Relaxed structures: Ga3AlAs4

In Ga3AlAs4, one As atom in 16 (next to 2 Al and 2 Ga) was replaced by S, Ge or Se. All runs used one cell of 32 atoms, in which the atoms and the lattice relaxed.

Ga3AlAs4 (P-4m2), relaxed in SOGGA (VASP):
{"group": "P-4m2", "cell": {"a": 4.0, "c": 11.269}, "sites": [["Al", "1b", 0.5, 0.5, 0], ["As", "2g", 0, 0.5, 0.1255], ["As", "2g", 0, 0.5, 0.6246], ["Ga", "1c", 0.5, 0.5, 0.5], ["Ga", "2e", 0, 0, 0.2506]]}

S substituting for As (next to 2 Al and 2 Ga) in Ga3AlAs4 (P-4m2), 1 in 16, relaxed in r2SCAN (VASP):
32
Lattice="0 8.0766 0 -8.0198 0 0 4.0099 4.0383 11.2705" pbc="T T T"
Al -6.035 2.019 0.008
Al -1.984 2.019 0.008
As -4.01 2.019 1.414
S 0 2.019 1.362
As -4.01 6.057 1.414
As 0 6.057 1.363
Ga -4.01 4.039 2.823
Ga 0 4.093 2.811
Ga 0 8.021 2.811
Ga -4.01 8.076 2.823
As -6.021 4.021 4.221
As -1.999 4.021 4.221
As -6.021 8.093 4.221
As -1.999 8.093 4.221
Ga -1.993 6.057 5.615
Ga 1.993 6.057 5.615
Ga -1.988 10.096 5.652
Ga 1.988 10.096 5.652
As -4.01 6.057 7.024
As 0 6.057 7.039
As -4.01 10.096 7.043
As 0 10.096 7.092
Ga -4.01 4.043 8.435
Ga -4.01 8.072 8.435
Ga 0 4.067 8.471
Ga 0 8.047 8.471
As -2.021 4.05 9.885
As 2.021 4.05 9.885
As -2.021 8.065 9.885
As 2.021 8.065 9.885
Al -1.99 10.096 11.261
Al 1.99 10.096 11.261

S substituting for As (next to 2 Al and 2 Ga) in Ga3AlAs4 (P-4m2), 1 in 16, relaxed in PBEsol (GPAW):
32
Lattice="0 8.0862 0 -8.0682 0 0 4.0341 4.0431 11.3044" pbc="T T T"
Al -6.076 2.022 0.019
Al -1.992 2.022 0.019
As -4.034 2.022 1.41
S 0 2.022 1.377
As -4.034 6.065 1.407
As 0 6.065 1.356
Ga -4.034 4.044 2.825
Ga 0 4.09 2.825
Ga 0 8.039 2.825
Ga -4.034 8.085 2.825
As -6.055 4.02 4.229
As -2.013 4.02 4.229
As -6.055 8.109 4.229
As -2.013 8.109 4.229
Ga -1.999 6.065 5.625
Ga 1.999 6.065 5.625
Ga -1.997 10.108 5.679
Ga 1.997 10.108 5.679
As -4.034 6.065 7.026
As 0 6.065 7.059
As -4.034 10.108 7.063
As 0 10.108 7.125
Ga -4.034 4.054 8.457
Ga 0 4.076 8.51
Ga -4.034 8.076 8.457
Ga 0 8.053 8.51
As -2.04 4.059 9.917
As 2.04 4.059 9.917
As -2.04 8.07 9.917
As 2.04 8.07 9.917
Al -2.001 10.108 11.29
Al 2.001 10.108 11.29

S substituting for As (next to 2 Al and 2 Ga) in Ga3AlAs4 (P-4m2), 1 in 16, relaxed in SOGGA (VASP):
32
Lattice="0 8.0403 0 -7.9931 0 0 3.9966 4.0202 11.2009" pbc="T T T"
Al -6.025 2.01 0.018
Al -1.968 2.01 0.018
As -3.997 2.01 1.412
S 0 2.01 1.389
As -3.997 6.03 1.415
As 0 6.03 1.355
Ga -3.997 4.02 2.808
Ga 0 4.068 2.797
Ga -3.997 8.041 2.808
Ga 0 7.993 2.797
As -6.002 3.996 4.196
As -1.992 3.996 4.196
As -6.002 8.064 4.196
As -1.992 8.064 4.196
Ga -1.979 6.03 5.568
Ga 1.979 6.03 5.568
Ga -1.974 10.05 5.627
Ga 1.974 10.05 5.627
As -3.997 6.03 6.956
As 0 6.03 6.992
As -3.997 10.05 6.993
As 0 10.05 7.069
Ga -3.997 4.03 8.366
Ga 0 4.057 8.428
Ga -3.997 8.031 8.366
Ga 0 8.004 8.428
As -2.024 4.036 9.814
As 2.024 4.036 9.814
As -2.024 8.024 9.814
As 2.024 8.024 9.814
Al -1.979 10.05 11.184
Al 1.979 10.05 11.184

Ge substituting for As (next to 2 Al and 2 Ga) in Ga3AlAs4 (P-4m2), 1 in 16, relaxed in r2SCAN (VASP):
32
Lattice="0 8.0131 0 -7.9936 0 0 3.9968 4.0066 11.414" pbc="T T T"
Al -6.003 6.01 0.014
Al -1.991 6.01 0.014
As -3.997 2.003 1.431
Ge 0 2.003 1.43
As -3.997 6.01 1.427
As 0 6.01 1.448
Ga -3.997 4.009 2.857
Ga 0 3.968 2.851
Ga -3.997 8.011 2.857
Ga 0 8.052 2.851
As -5.994 4.022 4.29
As -2 4.022 4.29
As -5.994 7.998 4.29
As -2 7.998 4.29
Ga -5.983 2.003 5.69
Ga -2.011 2.003 5.69
Ga -5.981 6.01 5.727
Ga -2.012 6.01 5.727
As 0 6.01 7.135
As -3.997 10.016 7.134
As 0 10.016 7.096
As -3.997 6.01 7.166
Ga 0 3.989 8.536
Ga 0 8.031 8.536
Ga -3.997 3.997 8.57
Ga -3.997 8.023 8.57
As -1.984 3.995 9.983
As 1.984 3.995 9.983
As -1.984 8.025 9.983
As 1.984 8.025 9.983
Al -2.009 6.01 11.387
Al 2.009 6.01 11.387

Ge substituting for As (next to 2 Al and 2 Ga) in Ga3AlAs4 (P-4m2), 1 in 16, relaxed in PBEsol (GPAW):
32
Lattice="0 8.0359 0 -8.0222 0 0 4.0111 4.0179 11.4452" pbc="T T T"
Al -6.025 6.027 0.015
Al -1.997 6.027 0.015
As -4.011 2.009 1.429
Ge 0 2.009 1.421
As -4.011 6.027 1.426
As 0 6.027 1.451
Ga -4.011 4.02 2.861
Ga 0 3.975 2.854
Ga -4.011 8.034 2.861
Ga 0 8.079 2.854
As -6.016 4.035 4.299
As -2.006 4.035 4.299
As -6.016 8.019 4.299
As -2.006 8.019 4.299
Ga -6.002 2.009 5.702
Ga -2.021 2.009 5.702
Ga -6.001 6.027 5.745
Ga -2.021 6.027 5.745
As 0 10.045 7.111
As -4.011 6.027 7.192
As 0 6.027 7.157
As -4.011 10.045 7.157
Ga -4.011 4.008 8.602
Ga 0 3.998 8.56
Ga -4.011 8.046 8.602
Ga 0 8.056 8.56
As -1.988 4.006 10.016
As 1.988 4.006 10.016
As -1.988 8.047 10.016
As 1.988 8.047 10.016
Al -2.012 6.027 11.421
Al 2.012 6.027 11.421

Ge substituting for As (next to 2 Al and 2 Ga) in Ga3AlAs4 (P-4m2), 1 in 16, relaxed in SOGGA (VASP):
32
Lattice="0 7.9822 0 -7.9578 0 0 3.9789 3.9911 11.3689" pbc="T T T"
Al -5.978 5.987 0.015
Al -1.98 5.987 0.015
As -3.979 1.996 1.433
Ge 0 1.996 1.436
As -3.979 5.987 1.43
As 0 5.987 1.456
Ga -3.979 3.993 2.849
Ga 0 3.954 2.843
Ga -3.979 7.98 2.849
Ga 0 8.019 2.843
As -5.968 4.008 4.274
As -1.99 4.008 4.274
As -5.968 7.965 4.274
As -1.99 7.965 4.274
Ga -5.954 1.996 5.663
Ga -2.003 1.996 5.663
Ga -5.952 5.987 5.707
Ga -2.006 5.987 5.707
As -3.979 5.987 7.142
As 0 5.987 7.105
As -3.979 9.978 7.103
As 0 9.978 7.059
Ga -3.979 3.98 8.536
Ga 0 3.971 8.494
Ga -3.979 7.993 8.536
Ga 0 8.002 8.494
As -1.972 3.979 9.935
As 1.972 3.979 9.935
As -1.972 7.994 9.935
As 1.972 7.994 9.935
Al -2.003 5.987 11.344
Al 2.003 5.987 11.344

Se substituting for As (next to 2 Al and 2 Ga) in Ga3AlAs4 (P-4m2), 1 in 16, relaxed in r2SCAN (VASP):
32
Lattice="0 8.0844 0 -8.0566 0 0 4.0283 4.0422 11.3247" pbc="T T T"
As -4.028 2.021 1.425
Se 0 2.021 1.394
As -4.028 6.063 1.413
As 0 6.063 1.37
Ga -4.028 4.051 2.832
Ga -4.028 8.076 2.832
Ga 0 4.149 2.891
Ga 0 7.978 2.891
As -6.032 4.037 4.255
As -2.025 4.037 4.255
As -6.032 8.09 4.255
As -2.025 8.09 4.255
Ga -2.013 6.063 5.664
Ga 2.013 6.063 5.664
Ga -2.006 10.106 5.674
Ga 2.006 10.106 5.674
As -4.028 6.063 7.076
As 0 6.063 7.072
As -4.028 10.106 7.074
As 0 10.106 7.095
Ga -4.028 4.042 8.48
Ga 0 4.056 8.491
Ga -4.028 8.085 8.48
Ga 0 8.071 8.491
As -2.02 4.039 9.914
As 2.02 4.039 9.914
As -2.02 8.087 9.914
As 2.02 8.087 9.914
Al -1.964 6.063 11.278
Al 1.964 6.063 11.278
Al -1.997 10.106 11.316
Al 1.997 10.106 11.316

Se substituting for As (next to 2 Al and 2 Ga) in Ga3AlAs4 (P-4m2), 1 in 16, relaxed in PBEsol (GPAW):
32
Lattice="0 8.1094 0 -8.0832 0 0 4.0416 4.0547 11.3473" pbc="T T T"
As -4.042 2.027 1.427
Se 0 2.027 1.403
As -4.042 6.082 1.411
As 0 6.082 1.364
Ga -4.042 4.064 2.834
Ga -4.042 8.1 2.834
Ga 0 4.155 2.889
Ga 0 8.009 2.889
As -6.052 4.046 4.262
As -2.032 4.046 4.262
As -6.052 8.118 4.262
As -2.032 8.118 4.262
Ga -2.016 6.082 5.67
Ga 2.016 6.082 5.67
Ga -2.01 10.137 5.69
Ga 2.01 10.137 5.69
As -4.042 6.082 7.083
As 0 6.082 7.088
As -4.042 10.137 7.09
As 0 10.137 7.119
Ga -4.042 4.057 8.495
Ga 0 4.072 8.515
Ga -4.042 8.107 8.495
Ga 0 8.092 8.515
As -2.03 4.053 9.938
As 2.03 4.053 9.938
As -2.03 8.111 9.938
As 2.03 8.111 9.938
Al -1.971 6.082 11.305
Al 1.971 6.082 11.305
Al -2.003 10.137 11.336
Al 2.003 10.137 11.336

Se substituting for As (next to 2 Al and 2 Ga) in Ga3AlAs4 (P-4m2), 1 in 16, relaxed in SOGGA (VASP):
32
Lattice="0 8.0557 0 -8.0236 0 0 4.0118 4.0279 11.2599" pbc="T T T"
As -4.012 2.014 1.431
Se 0 2.014 1.405
As -4.012 6.042 1.417
As 0 6.042 1.366
Ga -4.012 4.037 2.821
Ga -4.012 8.047 2.821
Ga 0 4.129 2.873
Ga 0 7.954 2.873
As -6.008 4.02 4.234
As -2.016 4.02 4.234
As -6.008 8.064 4.234
As -2.016 8.064 4.234
Ga -2.001 6.042 5.626
Ga 2.001 6.042 5.626
Ga -1.994 10.07 5.645
Ga 1.994 10.07 5.645
As -4.012 6.042 7.025
As 0 6.042 7.031
As -4.012 10.07 7.03
As 0 10.07 7.062
Ga -4.012 4.029 8.42
Ga 0 4.045 8.443
Ga 0 8.039 8.443
Ga -4.012 8.054 8.42
As -2.016 4.025 9.847
As 2.016 4.025 9.847
As -2.016 8.058 9.847
As 2.016 8.058 9.847
Al -1.958 6.042 11.217
Al 1.958 6.042 11.217
Al -1.986 10.07 11.248
Al 1.986 10.07 11.248
